Relaxed structures: CaAl2Si2

The outermost plane of Ca on both faces of a (11-20) film of CaAl2Si2 was replaced by Mg, Sr or Y. The film has 20 atoms in its cell. They relaxed, at the in-plane lattice that an earlier step gave it.

A (11-20) film of CaAl2Si2, about 8 Å thick, relaxed in PBE (GPAW):
20
Lattice="7.0819 0 0 0 7.196 0 0 0 19.2392" pbc="T T F"
Si 5.121 1.277 6.326
Si 1.961 5.919 6.326
Ca 0 3.598 6.629
Al 2.709 1.054 6.734
Al 4.373 6.142 6.734
Ca 0 0 8.429
Al 4.462 2.363 8.544
Al 2.619 4.833 8.544
Si 1.844 2.44 8.611
Si 5.238 4.756 8.611
Si 5.238 1.158 10.629
Si 1.844 6.038 10.629
Al 2.619 1.235 10.695
Al 4.462 5.961 10.695
Ca 0 3.598 10.81
Al 4.373 2.544 12.506
Al 2.709 4.652 12.506
Ca 0 0 12.61
Si 1.961 2.321 12.913
Si 5.121 4.875 12.913

A (11-20) film of CaAl2Si2, about 8 Å thick, with Mg for the outermost Ca, relaxed in PBE (GPAW):
20
Lattice="7.0819 0 0 0 7.196 0 0 0 19.5704" pbc="T T F"
Si 5.125 1.322 6.485
Si 1.957 5.874 6.485
Al 2.695 1.057 6.875
Al 4.387 6.139 6.875
Mg 0 3.598 7.188
Ca 0 0 8.557
Al 4.463 2.371 8.697
Al 2.619 4.825 8.697
Si 1.845 2.432 8.779
Si 5.236 4.764 8.779
Si 5.236 1.166 10.791
Si 1.845 6.03 10.791
Al 2.619 1.227 10.874
Al 4.463 5.969 10.874
Ca 0 3.598 11.014
Mg 0 0 12.383
Al 4.387 2.541 12.695
Al 2.695 4.655 12.695
Si 1.957 2.276 13.085
Si 5.125 4.92 13.085

A (11-20) film of CaAl2Si2, about 8 Å thick, with Sr for the outermost Ca, relaxed in PBE (GPAW):
20
Lattice="7.0819 0 0 0 7.196 0 0 0 19.5704" pbc="T T F"
Si 5.119 1.231 6.497
Sr 0 3.598 6.547
Si 1.963 5.965 6.497
Al 2.722 1.063 6.921
Al 4.36 6.133 6.921
Ca 0 0 8.613
Al 4.47 2.354 8.714
Al 2.612 4.842 8.714
Si 1.843 2.453 8.773
Si 5.239 4.743 8.773
Si 5.239 1.145 10.798
Si 1.843 6.051 10.798
Al 2.612 1.244 10.856
Al 4.47 5.952 10.856
Ca 0 3.598 10.957
Al 4.36 2.535 12.649
Al 2.722 4.661 12.649
Sr 0 0 13.024
Si 1.963 2.367 13.073
Si 5.119 4.829 13.073

A (11-20) film of CaAl2Si2, about 8 Å thick, with Y for the outermost Ca, relaxed in PBE (GPAW):
20
Lattice="7.0819 0 0 0 7.196 0 0 0 19.5704" pbc="T T F"
Si 5.126 1.351 6.473
Si 1.956 5.845 6.473
Al 2.668 1.06 6.806
Al 4.414 6.136 6.806
Y 0 3.598 7.016
Ca 0 0 8.56
Al 4.472 2.375 8.687
Al 2.61 4.821 8.687
Si 1.864 2.42 8.783
Si 5.218 4.776 8.783
Si 5.218 1.178 10.788
Si 1.864 6.018 10.788
Al 2.61 1.223 10.883
Al 4.472 5.973 10.883
Ca 0 3.598 11.01
Y 0 0 12.555
Al 4.414 2.538 12.764
Al 2.668 4.658 12.764
Si 1.956 2.247 13.097
Si 5.126 4.949 13.097
